Relaxed structures: Zn6S2Se3Te

In Zn6S2Se3Te, one Se atom in 9 (site 1 of 3) was replaced by P, As or Sb. All runs used one cell of 36 atoms, in which the atoms and the lattice relaxed.

Zn6S2Se3Te (P3m1), relaxed in r2SCAN (VASP):
{"group": "P3m1", "cell": {"a": 3.994, "c": 19.61}, "sites": [["S", "1a", 0, 0, 0.1205], ["S", "1b", "1/3", "2/3", 0.4639], ["Se", "1a", 0, 0, 0.6244], ["Se", "1b", "1/3", "2/3", 0.7916], ["Se", "1c", "2/3", "1/3", 0.9585], ["Te", "1c", "2/3", "1/3", 0.29], ["Zn", "1a", 0, 0, 0.0013], ["Zn", "1a", 0, 0, 0.4987], ["Zn", "1b", "1/3", "2/3", 0.3457], ["Zn", "1b", "1/3", "2/3", 0.6667], ["Zn", "1c", "2/3", "1/3", 0.1554], ["Zn", "1c", "2/3", "1/3", 0.8335]]}

Zn6S2Se3Te (P3m1), relaxed in PBEsol (VASP):
{"group": "P3m1", "cell": {"a": 3.971, "c": 19.509}, "sites": [["S", "1a", 0, 0, 0.8792], ["S", "1c", "2/3", "1/3", 0.5361], ["Se", "1a", 0, 0, 0.3758], ["Se", "1b", "1/3", "2/3", 0.0414], ["Se", "1c", "2/3", "1/3", 0.2086], ["Te", "1b", "1/3", "2/3", 0.7102], ["Zn", "1a", 0, 0, 0.5016], ["Zn", "1a", 0, 0, 0.9985], ["Zn", "1b", "1/3", "2/3", 0.1664], ["Zn", "1b", "1/3", "2/3", 0.8445], ["Zn", "1c", "2/3", "1/3", 0.3335], ["Zn", "1c", "2/3", "1/3", 0.6542]]}

P substituting for Se (site 1 of 3) in Zn6S2Se3Te (P3m1), 1 in 9, relaxed in r2SCAN (VASP):
{"group": "P31m", "cell": {"a": 6.871, "c": 19.706}, "sites": [["P", "1a", 0, 0, 0.9578], ["S", "3c", 0, 0.3334, 0.4644], ["S", "3c", 0, 0.6661, 0.1191], ["Se", "2b", "1/3", "2/3", 0.9589], ["Se", "3c", 0, 0.3314, 0.7919], ["Se", "3c", 0, 0.6667, 0.6249], ["Te", "1a", 0, 0, 0.2883], ["Te", "2b", "1/3", "2/3", 0.2884], ["Zn", "1a", 0, 0, 0.1506], ["Zn", "1a", 0, 0, 0.8415], ["Zn", "2b", "1/3", "2/3", 0.1509], ["Zn", "2b", "1/3", "2/3", 0.8345], ["Zn", "3c", 0, 0.3333, 0.348], ["Zn", "3c", 0, 0.3333, 0.669], ["Zn", "3c", 0, 0.6667, 0.5014], ["Zn", "3c", 0, 0.6848, 0.9968]]}

P substituting for Se (site 1 of 3) in Zn6S2Se3Te (P3m1), 1 in 9, relaxed in PBEsol (VASP):
{"group": "P31m", "cell": {"a": 6.829, "c": 19.605}, "sites": [["P", "1a", 0, 0, 0.0419], ["S", "3c", 0, 0.3333, 0.5357], ["S", "3c", 0, 0.666, 0.8808], ["Se", "2b", "1/3", "2/3", 0.0407], ["Se", "3c", 0, 0.3312, 0.2079], ["Se", "3c", 0, 0.6667, 0.3752], ["Te", "1a", 0, 0, 0.7124], ["Te", "2b", "1/3", "2/3", 0.7122], ["Zn", "1a", 0, 0, 0.1583], ["Zn", "1a", 0, 0, 0.8496], ["Zn", "2b", "1/3", "2/3", 0.1651], ["Zn", "2b", "1/3", "2/3", 0.8493], ["Zn", "3c", 0, 0.3331, 0.6521], ["Zn", "3c", 0, 0.3334, 0.331], ["Zn", "3c", 0, 0.6667, 0.499], ["Zn", "3c", 0, 0.6842, 0.0027]]}

As substituting for Se (site 1 of 3) in Zn6S2Se3Te (P3m1), 1 in 9, spin-polarized, relaxed in r2SCAN (VASP):
{"group": "P31m", "cell": {"a": 6.889, "c": 19.736}, "sites": [["As", "1a", 0, 0, 0.957], ["S", "3c", 0, 0.3333, 0.4643], ["S", "3c", 0, 0.665, 0.1204], ["Se", "2b", "1/3", "2/3", 0.9585], ["Se", "3c", 0, 0.3334, 0.7907], ["Se", "3c", 0, 0.6671, 0.6244], ["Te", "1a", 0, 0, 0.2888], ["Te", "2b", "1/3", "2/3", 0.2895], ["Zn", "1a", 0, 0, 0.1517], ["Zn", "1a", 0, 0, 0.8367], ["Zn", "2b", "1/3", "2/3", 0.153], ["Zn", "2b", "1/3", "2/3", 0.8336], ["Zn", "3c", 0, 0.3329, 0.3478], ["Zn", "3c", 0, 0.3339, 0.6677], ["Zn", "3c", 0, 0.6667, 0.5008], ["Zn", "3c", 0, 0.6756, 0.9994]]}

As substituting for Se (site 1 of 3) in Zn6S2Se3Te (P3m1), 1 in 9, spin-polarized, relaxed in PBEsol (VASP):
{"group": "P31m", "cell": {"a": 6.846, "c": 19.645}, "sites": [["As", "1a", 0, 0, 0.9574], ["S", "3c", 0, 0.3333, 0.4641], ["S", "3c", 0, 0.6647, 0.1208], ["Se", "2b", "1/3", "2/3", 0.9587], ["Se", "3c", 0, 0.3332, 0.7907], ["Se", "3c", 0, 0.6674, 0.624], ["Te", "1a", 0, 0, 0.288], ["Te", "2b", "1/3", "2/3", 0.2892], ["Zn", "1a", 0, 0, 0.1514], ["Zn", "1a", 0, 0, 0.8368], ["Zn", "2b", "1/3", "2/3", 0.1536], ["Zn", "2b", "1/3", "2/3", 0.8339], ["Zn", "3c", 0, 0.3322, 0.3478], ["Zn", "3c", 0, 0.3344, 0.6676], ["Zn", "3c", 0, 0.6667, 0.5002], ["Zn", "3c", 0, 0.6747, 0.0001]]}

Sb substituting for Se (site 1 of 3) in Zn6S2Se3Te (P3m1), 1 in 9, spin-polarized, relaxed in r2SCAN (VASP):
{"group": "P31m", "cell": {"a": 6.922, "c": 19.828}, "sites": [["S", "3c", 0, 0.3382, 0.8764], ["S", "3c", 0, 0.6669, 0.5362], ["Sb", "1a", 0, 0, 0.0436], ["Se", "2b", "1/3", "2/3", 0.0419], ["Se", "3c", 0, 0.332, 0.3773], ["Se", "3c", 0, 0.6631, 0.2119], ["Te", "1a", 0, 0, 0.711], ["Te", "2b", "1/3", "2/3", 0.708], ["Zn", "1a", 0, 0, 0.1716], ["Zn", "1a", 0, 0, 0.8474], ["Zn", "2b", "1/3", "2/3", 0.1677], ["Zn", "2b", "1/3", "2/3", 0.842], ["Zn", "3c", 0, 0.3331, 0.5009], ["Zn", "3c", 0, 0.3431, 0.9956], ["Zn", "3c", 0, 0.6648, 0.3349], ["Zn", "3c", 0, 0.6687, 0.6524]]}

Sb substituting for Se (site 1 of 3) in Zn6S2Se3Te (P3m1), 1 in 9, spin-polarized, relaxed in PBEsol (VASP):
{"group": "P31m", "cell": {"a": 6.877, "c": 19.733}, "sites": [["S", "3c", 0, 0.3331, 0.4639], ["S", "3c", 0, 0.6619, 0.1236], ["Sb", "1a", 0, 0, 0.9563], ["Se", "2b", "1/3", "2/3", 0.9581], ["Se", "3c", 0, 0.3368, 0.7881], ["Se", "3c", 0, 0.6687, 0.6226], ["Te", "1a", 0, 0, 0.2885], ["Te", "2b", "1/3", "2/3", 0.2916], ["Zn", "1a", 0, 0, 0.1526], ["Zn", "1a", 0, 0, 0.8282], ["Zn", "2b", "1/3", "2/3", 0.1579], ["Zn", "2b", "1/3", "2/3", 0.8325], ["Zn", "3c", 0, 0.3307, 0.3477], ["Zn", "3c", 0, 0.3364, 0.6652], ["Zn", "3c", 0, 0.657, 0.0046], ["Zn", "3c", 0, 0.6669, 0.499]]}
